Relaxed structures: AuNi5Te8

In AuNi5Te8, one Ni atom in 10 (4-fold site) was replaced by Co, Zn or Pt. All runs used one cell of 28 atoms, in which the atoms and the lattice relaxed.

AuNi5Te8 (I-4m2), relaxed in r2SCAN:
{"group": "I-4m2", "cell": {"a": 7.678, "c": 10.856}, "sites": [["Au", "2d", 0, 0.5, 0.75], ["Ni", "2a", 0, 0, 0], ["Ni", "8i", 0, 0.252, 0.374], ["Te", "8i", 0, 0.219, 0.6094], ["Te", "8i", 0, 0.2669, 0.1334]]}

AuNi5Te8 (I-4m2), relaxed in PBEsol:
{"group": "I-4m2", "cell": {"a": 7.6, "c": 10.739}, "sites": [["Au", "2d", 0, 0.5, 0.75], ["Ni", "2a", 0, 0, 0], ["Ni", "8i", 0, 0.2526, 0.3737], ["Te", "8i", 0, 0.2183, 0.6092], ["Te", "8i", 0, 0.2674, 0.1336]]}

AuNi5Te8 (I-4m2), relaxed in r2SCAN+rVV10:
{"group": "I-4m2", "cell": {"a": 7.64, "c": 10.799}, "sites": [["Au", "2d", 0, 0.5, 0.75], ["Ni", "2a", 0, 0, 0], ["Ni", "8i", 0, 0.2522, 0.3739], ["Te", "8i", 0, 0.2193, 0.6096], ["Te", "8i", 0, 0.2665, 0.1332]]}

AuNi5Te8 (I-4m2), relaxed in HSE06:
{"group": "I-4m2", "cell": {"a": 7.636, "c": 10.808}, "sites": [["Au", "2d", 0, 0.5, 0.75], ["Ni", "2a", 0, 0, 0], ["Ni", "8i", 0, 0.2526, 0.3736], ["Te", "8i", 0, 0.2183, 0.6086], ["Te", "8i", 0, 0.2676, 0.1342]]}

AuNi5Te8 (I-4m2), relaxed in HISS:
{"group": "I-4m2", "cell": {"a": 7.6, "c": 10.763}, "sites": [["Au", "2d", 0, 0.5, 0.75], ["Ni", "2a", 0, 0, 0], ["Ni", "8i", 0, 0.2527, 0.3736], ["Te", "8i", 0, 0.2181, 0.6085], ["Te", "8i", 0, 0.2679, 0.1344]]}

Co substituting for Ni (4-fold site) in AuNi5Te8 (I-4m2), 1 in 10, relaxed in r2SCAN:
{"group": "P-4m2", "cell": {"a": 7.671, "c": 10.84}, "sites": [["Au", "2g", 0, 0.5, 0.7499], ["Co", "1a", 0, 0, 0], ["Ni", "1c", 0.5, 0.5, 0.5], ["Ni", "4j", 0, 0.2513, 0.3732], ["Ni", "4k", 0.2475, 0.5, 0.1252], ["Te", "4j", 0, 0.2188, 0.6097], ["Te", "4j", 0, 0.2633, 0.1305], ["Te", "4k", 0.2323, 0.5, 0.3654], ["Te", "4k", 0.2809, 0.5, 0.8905]]}

Co substituting for Ni (4-fold site) in AuNi5Te8 (I-4m2), 1 in 10, relaxed in PBEsol:
{"group": "P-4m2", "cell": {"a": 7.591, "c": 10.729}, "sites": [["Au", "2g", 0, 0.5, 0.7498], ["Co", "1a", 0, 0, 0], ["Ni", "1c", 0.5, 0.5, 0.5], ["Ni", "4j", 0, 0.252, 0.373], ["Ni", "4k", 0.2468, 0.5, 0.1257], ["Te", "4j", 0, 0.2183, 0.6094], ["Te", "4j", 0, 0.2638, 0.1311], ["Te", "4k", 0.232, 0.5, 0.3654], ["Te", "4k", 0.2813, 0.5, 0.8908]]}

Co substituting for Ni (4-fold site) in AuNi5Te8 (I-4m2), 1 in 10, relaxed in r2SCAN+rVV10:
{"group": "P-4m2", "cell": {"a": 7.632, "c": 10.785}, "sites": [["Au", "2g", 0, 0.5, 0.7499], ["Co", "1a", 0, 0, 0], ["Ni", "1c", 0.5, 0.5, 0.5], ["Ni", "4j", 0, 0.2515, 0.3732], ["Ni", "4k", 0.2473, 0.5, 0.1254], ["Te", "4j", 0, 0.2191, 0.6098], ["Te", "4j", 0, 0.2631, 0.1305], ["Te", "4k", 0.2327, 0.5, 0.3657], ["Te", "4k", 0.2806, 0.5, 0.8903]]}

Co substituting for Ni (4-fold site) in AuNi5Te8 (I-4m2), 1 in 10, relaxed in HSE06:
{"group": "P-4m2", "cell": {"a": 7.626, "c": 10.784}, "sites": [["Au", "2g", 0, 0.5, 0.7502], ["Co", "1a", 0, 0, 0], ["Ni", "1c", 0.5, 0.5, 0.5], ["Ni", "4j", 0, 0.2515, 0.3724], ["Ni", "4k", 0.2467, 0.5, 0.1249], ["Te", "4j", 0, 0.2178, 0.6091], ["Te", "4j", 0, 0.2633, 0.1299], ["Te", "4k", 0.2308, 0.5, 0.364], ["Te", "4k", 0.282, 0.5, 0.8909]]}

Co substituting for Ni (4-fold site) in AuNi5Te8 (I-4m2), 1 in 10, relaxed in HISS:
{"group": "P-4m2", "cell": {"a": 7.588, "c": 10.745}, "sites": [["Au", "2g", 0, 0.5, 0.7504], ["Co", "1a", 0, 0, 0], ["Ni", "1c", 0.5, 0.5, 0.5], ["Ni", "4j", 0, 0.2513, 0.372], ["Ni", "4k", 0.2466, 0.5, 0.1245], ["Te", "4j", 0, 0.2177, 0.609], ["Te", "4j", 0, 0.263, 0.1295], ["Te", "4k", 0.2302, 0.5, 0.3631], ["Te", "4k", 0.282, 0.5, 0.8912]]}

Zn substituting for Ni (4-fold site) in AuNi5Te8 (I-4m2), 1 in 10, relaxed in r2SCAN:
{"group": "P-4m2", "cell": {"a": 7.73, "c": 10.966}, "sites": [["Au", "2g", 0, 0.5, 0.7504], ["Ni", "1c", 0.5, 0.5, 0.5], ["Ni", "4j", 0, 0.2529, 0.3777], ["Ni", "4k", 0.2517, 0.5, 0.1283], ["Te", "4j", 0, 0.2187, 0.6094], ["Te", "4j", 0, 0.2783, 0.1427], ["Te", "4k", 0.2356, 0.5, 0.3708], ["Te", "4k", 0.2807, 0.5, 0.8913], ["Zn", "1a", 0, 0, 0]]}

Zn substituting for Ni (4-fold site) in AuNi5Te8 (I-4m2), 1 in 10, relaxed in PBEsol:
{"group": "P-4m2", "cell": {"a": 7.649, "c": 10.855}, "sites": [["Au", "2g", 0, 0.5, 0.7506], ["Ni", "1c", 0.5, 0.5, 0.5], ["Ni", "4j", 0, 0.2539, 0.3776], ["Ni", "4k", 0.2513, 0.5, 0.1288], ["Te", "4j", 0, 0.218, 0.6094], ["Te", "4j", 0, 0.2795, 0.1434], ["Te", "4k", 0.235, 0.5, 0.3703], ["Te", "4k", 0.2811, 0.5, 0.892], ["Zn", "1a", 0, 0, 0]]}

Zn substituting for Ni (4-fold site) in AuNi5Te8 (I-4m2), 1 in 10, relaxed in r2SCAN+rVV10:
{"group": "P-4m2", "cell": {"a": 7.69, "c": 10.905}, "sites": [["Au", "2g", 0, 0.5, 0.7504], ["Ni", "1c", 0.5, 0.5, 0.5], ["Ni", "4j", 0, 0.2531, 0.3775], ["Ni", "4k", 0.2514, 0.5, 0.1283], ["Te", "4j", 0, 0.219, 0.6096], ["Te", "4j", 0, 0.2777, 0.1422], ["Te", "4k", 0.2358, 0.5, 0.3707], ["Te", "4k", 0.2804, 0.5, 0.8912], ["Zn", "1a", 0, 0, 0]]}

Zn substituting for Ni (4-fold site) in AuNi5Te8 (I-4m2), 1 in 10, relaxed in HSE06:
{"group": "P-4m2", "cell": {"a": 7.693, "c": 10.941}, "sites": [["Au", "2g", 0, 0.5, 0.7506], ["Ni", "1c", 0.5, 0.5, 0.5], ["Ni", "4j", 0, 0.2532, 0.378], ["Ni", "4k", 0.2514, 0.5, 0.1289], ["Te", "4j", 0, 0.2178, 0.6085], ["Te", "4j", 0, 0.2796, 0.1443], ["Te", "4k", 0.2345, 0.5, 0.3709], ["Te", "4k", 0.2817, 0.5, 0.8919], ["Zn", "1a", 0, 0, 0]]}

Zn substituting for Ni (4-fold site) in AuNi5Te8 (I-4m2), 1 in 10, relaxed in HISS:
{"group": "P-4m2", "cell": {"a": 7.65, "c": 10.912}, "sites": [["Au", "2g", 0, 0.5, 0.7506], ["Ni", "1c", 0.5, 0.5, 0.5], ["Ni", "4j", 0, 0.2531, 0.378], ["Ni", "4k", 0.2513, 0.5, 0.1289], ["Te", "4j", 0, 0.2178, 0.6081], ["Te", "4j", 0, 0.2792, 0.1443], ["Te", "4k", 0.2339, 0.5, 0.3713], ["Te", "4k", 0.282, 0.5, 0.8915], ["Zn", "1a", 0, 0, 0]]}

Pt substituting for Ni (4-fold site) in AuNi5Te8 (I-4m2), 1 in 10, relaxed in r2SCAN:
{"group": "P-4m2", "cell": {"a": 7.708, "c": 10.902}, "sites": [["Au", "2g", 0, 0.5, 0.7504], ["Ni", "1c", 0.5, 0.5, 0.5], ["Ni", "4j", 0, 0.253, 0.3765], ["Ni", "4k", 0.2508, 0.5, 0.1277], ["Pt", "1a", 0, 0, 0], ["Te", "4j", 0, 0.2185, 0.6103], ["Te", "4j", 0, 0.2758, 0.1395], ["Te", "4k", 0.2338, 0.5, 0.3683], ["Te", "4k", 0.2801, 0.5, 0.8914]]}

Pt substituting for Ni (4-fold site) in AuNi5Te8 (I-4m2), 1 in 10, relaxed in PBEsol:
{"group": "P-4m2", "cell": {"a": 7.632, "c": 10.793}, "sites": [["Au", "2g", 0, 0.5, 0.7504], ["Ni", "1c", 0.5, 0.5, 0.5], ["Ni", "4j", 0, 0.2536, 0.3766], ["Ni", "4k", 0.2507, 0.5, 0.1281], ["Pt", "1a", 0, 0, 0], ["Te", "4j", 0, 0.2177, 0.6102], ["Te", "4j", 0, 0.2768, 0.1402], ["Te", "4k", 0.2332, 0.5, 0.3683], ["Te", "4k", 0.2806, 0.5, 0.8918]]}

Pt substituting for Ni (4-fold site) in AuNi5Te8 (I-4m2), 1 in 10, relaxed in r2SCAN+rVV10:
{"group": "P-4m2", "cell": {"a": 7.67, "c": 10.846}, "sites": [["Au", "2g", 0, 0.5, 0.7503], ["Ni", "1c", 0.5, 0.5, 0.5], ["Ni", "4j", 0, 0.2533, 0.3765], ["Ni", "4k", 0.2508, 0.5, 0.1278], ["Pt", "1a", 0, 0, 0], ["Te", "4j", 0, 0.2187, 0.6106], ["Te", "4j", 0, 0.2757, 0.1395], ["Te", "4k", 0.2342, 0.5, 0.3686], ["Te", "4k", 0.2797, 0.5, 0.8913]]}

Pt substituting for Ni (4-fold site) in AuNi5Te8 (I-4m2), 1 in 10, relaxed in HSE06:
{"group": "P-4m2", "cell": {"a": 7.669, "c": 10.849}, "sites": [["Au", "2g", 0, 0.5, 0.7505], ["Ni", "1c", 0.5, 0.5, 0.5], ["Ni", "4j", 0, 0.2536, 0.3764], ["Ni", "4k", 0.2506, 0.5, 0.128], ["Pt", "1a", 0, 0, 0], ["Te", "4j", 0, 0.2176, 0.6097], ["Te", "4j", 0, 0.2764, 0.1402], ["Te", "4k", 0.233, 0.5, 0.3676], ["Te", "4k", 0.2808, 0.5, 0.8922]]}

Pt substituting for Ni (4-fold site) in AuNi5Te8 (I-4m2), 1 in 10, relaxed in HISS:
{"group": "P-4m2", "cell": {"a": 7.636, "c": 10.799}, "sites": [["Au", "2g", 0, 0.5, 0.7505], ["Ni", "1c", 0.5, 0.5, 0.5], ["Ni", "4j", 0, 0.2535, 0.3764], ["Ni", "4k", 0.2505, 0.5, 0.128], ["Pt", "1a", 0, 0, 0], ["Te", "4j", 0, 0.2174, 0.6096], ["Te", "4j", 0, 0.2767, 0.1404], ["Te", "4k", 0.2328, 0.5, 0.3675], ["Te", "4k", 0.281, 0.5, 0.8922]]}
